Relaxed structures: ZnSiN2

Hydrostatic pressure was applied to ZnSiN2. The atoms and the lattice relaxed at each pressure.

ZnSiN2 (Pna21), at 5 GPa, relaxed in r2SCAN (VASP):
{"group": "Pna2_1", "cell": {"a": 5.198, "b": 6.209, "c": 4.99}, "sites": [["N", "4a", 0.0559, 0.5991, 0.1478], ["N", "4a", 0.1071, 0.1515, 0.0898], ["Si", "4a", 0.0731, 0.6251, 0.4939], ["Zn", "4a", 0.0832, 0.1244, 0.4946]]}

ZnSiN2 (Pna21), at 5 GPa, relaxed in PBEsol (Quantum ESPRESSO):
{"group": "Pna2_1", "cell": {"a": 5.196, "b": 6.188, "c": 4.991}, "sites": [["N", "4a", 0.0573, 0.6008, 0.1466], ["N", "4a", 0.1056, 0.1499, 0.0916], ["Si", "4a", 0.0738, 0.6251, 0.494], ["Zn", "4a", 0.0835, 0.1245, 0.4937]]}

ZnSiN2 (Pna21), at 5 GPa, relaxed in LDA (VASP):
{"group": "Pna2_1", "cell": {"a": 5.168, "b": 6.14, "c": 4.961}, "sites": [["N", "4a", 0.0583, 0.6015, 0.146], ["N", "4a", 0.1049, 0.1492, 0.0925], ["Si", "4a", 0.0744, 0.6251, 0.4941], ["Zn", "4a", 0.0837, 0.1246, 0.4934]]}

ZnSiN2 (Pna21), at 10 GPa, relaxed in r2SCAN (VASP):
{"group": "Pna2_1", "cell": {"a": 5.161, "b": 6.167, "c": 4.959}, "sites": [["N", "4a", 0.0565, 0.5996, 0.1474], ["N", "4a", 0.1064, 0.151, 0.0904], ["Si", "4a", 0.0734, 0.625, 0.4939], ["Zn", "4a", 0.0824, 0.1244, 0.4943]]}

ZnSiN2 (Pna21), at 10 GPa, relaxed in PBEsol (Quantum ESPRESSO):
{"group": "Pna2_1", "cell": {"a": 5.16, "b": 6.145, "c": 4.96}, "sites": [["N", "4a", 0.0578, 0.6013, 0.1463], ["N", "4a", 0.1049, 0.1494, 0.0923], ["Si", "4a", 0.0742, 0.625, 0.4941], ["Zn", "4a", 0.083, 0.1244, 0.4934]]}

ZnSiN2 (Pna21), at 10 GPa, relaxed in LDA (VASP):
{"group": "Pna2_1", "cell": {"a": 5.133, "b": 6.099, "c": 4.931}, "sites": [["N", "4a", 0.0587, 0.6019, 0.1457], ["N", "4a", 0.1042, 0.1487, 0.0931], ["Si", "4a", 0.0747, 0.625, 0.4941], ["Zn", "4a", 0.0833, 0.1245, 0.4931]]}

ZnSiN2 (Pna21), at 15 GPa, relaxed in r2SCAN (VASP):
{"group": "Pna2_1", "cell": {"a": 5.127, "b": 6.129, "c": 4.93}, "sites": [["N", "4a", 0.0571, 0.6, 0.147], ["N", "4a", 0.1057, 0.1506, 0.091], ["Si", "4a", 0.0737, 0.625, 0.4939], ["Zn", "4a", 0.0816, 0.1244, 0.4941]]}

ZnSiN2 (Pna21), at 15 GPa, relaxed in PBEsol (Quantum ESPRESSO):
{"group": "Pna2_1", "cell": {"a": 5.125, "b": 6.105, "c": 4.93}, "sites": [["N", "4a", 0.0582, 0.6017, 0.146], ["N", "4a", 0.1042, 0.149, 0.0929], ["Si", "4a", 0.0745, 0.625, 0.4941], ["Zn", "4a", 0.0827, 0.1244, 0.4931]]}

ZnSiN2 (Pna21), at 15 GPa, relaxed in LDA (VASP):
{"group": "Pna2_1", "cell": {"a": 5.1, "b": 6.061, "c": 4.904}, "sites": [["N", "4a", 0.059, 0.6023, 0.1454], ["N", "4a", 0.1035, 0.1483, 0.0936], ["Si", "4a", 0.0751, 0.625, 0.4941], ["Zn", "4a", 0.0831, 0.1245, 0.4929]]}

ZnSiN2 (Pna21), at 20 GPa, relaxed in r2SCAN (VASP):
{"group": "Pna2_1", "cell": {"a": 5.095, "b": 6.094, "c": 4.903}, "sites": [["N", "4a", 0.0576, 0.6004, 0.1467], ["N", "4a", 0.1051, 0.1503, 0.0916], ["Si", "4a", 0.0739, 0.6249, 0.4939], ["Zn", "4a", 0.0809, 0.1244, 0.4938]]}

ZnSiN2 (Pna21), at 20 GPa, relaxed in PBEsol (Quantum ESPRESSO):
{"group": "Pna2_1", "cell": {"a": 5.093, "b": 6.068, "c": 4.903}, "sites": [["N", "4a", 0.0586, 0.6021, 0.1457], ["N", "4a", 0.1036, 0.1486, 0.0934], ["Si", "4a", 0.0748, 0.6249, 0.4941], ["Zn", "4a", 0.0824, 0.1244, 0.4928]]}

ZnSiN2 (Pna21), at 20 GPa, relaxed in LDA (VASP):
{"group": "Pna2_1", "cell": {"a": 5.07, "b": 6.026, "c": 4.878}, "sites": [["N", "4a", 0.0595, 0.6027, 0.1452], ["N", "4a", 0.103, 0.1479, 0.0941], ["Si", "4a", 0.0753, 0.6249, 0.4941], ["Zn", "4a", 0.0827, 0.1246, 0.4927]]}
